Relaxed structures: K3Sb

Films of K3Sb with (110) faces were cut to different thicknesses. Each has the bulk's composition, and bare surfaces. The in-plane lattice was held at the bulk's, and all atoms relaxed.

K3Sb (Fm-3m), relaxed in LDA:
{"group": "Fm-3m", "cell": {"a": 8.19}, "sites": [["K", "4b", 0, 0, 0.5], ["K", "8c", 0.25, 0.25, 0.25], ["Sb", "4a", 0, 0, 0]]}

The (110) surface of K3Sb (Fm-3m), 8.7 Å film, relaxed in LDA:
12
Lattice="5.7911 0 0 0 8.1899 0 0 0 18.7912" pbc="T T F"
K 0 2.331 6.109
K 0 5.859 6.109
Sb 2.896 4.095 6.635
K 2.896 0 6.962
Sb 0 0 9.396
K 2.896 2.172 9.396
K 0 4.095 9.396
K 2.896 6.018 9.396
K 2.896 0 11.829
Sb 2.896 4.095 12.156
K 0 2.331 12.682
K 0 5.859 12.682

The (110) surface of K3Sb (Fm-3m), 11.6 Å film, relaxed in LDA (doubtful: the cells may differ in a second way, such as a distortion that only some of them made, so their differences needn't come from the stated change):
16
Lattice="5.7911 0 0 0 8.1899 0 0 0 21.6867" pbc="T T F"
K 0 2.271 6.035
K 0 5.919 6.035
Sb 2.896 4.095 6.784
K 2.896 0 6.976
K 0 4.095 8.948
Sb 0 0 9.051
K 2.896 2.08 9.616
K 2.896 6.11 9.616
K 0 2.015 12.07
K 0 6.175 12.07
Sb 2.896 4.095 12.636
K 2.896 0 12.739
K 0 4.095 14.71
Sb 0 0 14.903
K 2.896 1.824 15.652
K 2.896 6.366 15.652

The (110) surface of K3Sb (Fm-3m), 14.5 Å film, relaxed in LDA:
20
Lattice="5.7911 0 0 0 8.1899 0 0 0 24.5823" pbc="T T F"
K 0 2.301 6.06
K 0 5.889 6.06
Sb 2.896 4.095 6.706
K 2.896 0 6.963
K 0 4.095 9.136
Sb 0 0 9.228
K 2.896 2.11 9.482
K 2.896 6.08 9.482
K 2.896 0 12.291
K 0 2.11 12.291
Sb 2.896 4.095 12.291
K 0 6.08 12.291
K 2.896 2.11 15.1
K 2.896 6.08 15.1
Sb 0 0 15.354
K 0 4.095 15.446
K 2.896 0 17.619
Sb 2.896 4.095 17.876
K 0 2.301 18.522
K 0 5.889 18.522

The (110) surface of K3Sb (Fm-3m), 17.4 Å film, relaxed in LDA (doubtful: the cells may differ in a second way, such as a distortion that only some of them made, so their differences needn't come from the stated change):
24
Lattice="5.7911 0 0 0 8.1899 0 0 0 27.4779" pbc="T T F"
K 0 2.278 5.972
K 0 5.912 5.972
Sb 2.896 4.095 6.709
K 2.896 0 6.907
K 0 4.095 8.909
Sb 0 0 9.014
K 2.896 2.071 9.535
K 2.896 6.119 9.535
K 0 2.009 12.019
K 0 6.181 12.019
Sb 2.896 4.095 12.47
K 2.896 0 12.779
K 0 4.095 14.699
Sb 0 0 15.008
K 2.896 2.086 15.459
K 2.896 6.104 15.459
K 0 2.024 17.943
K 0 6.166 17.943
Sb 2.896 4.095 18.464
K 2.896 0 18.569
K 0 4.095 20.571
Sb 0 0 20.769
K 2.896 1.817 21.506
K 2.896 6.373 21.506
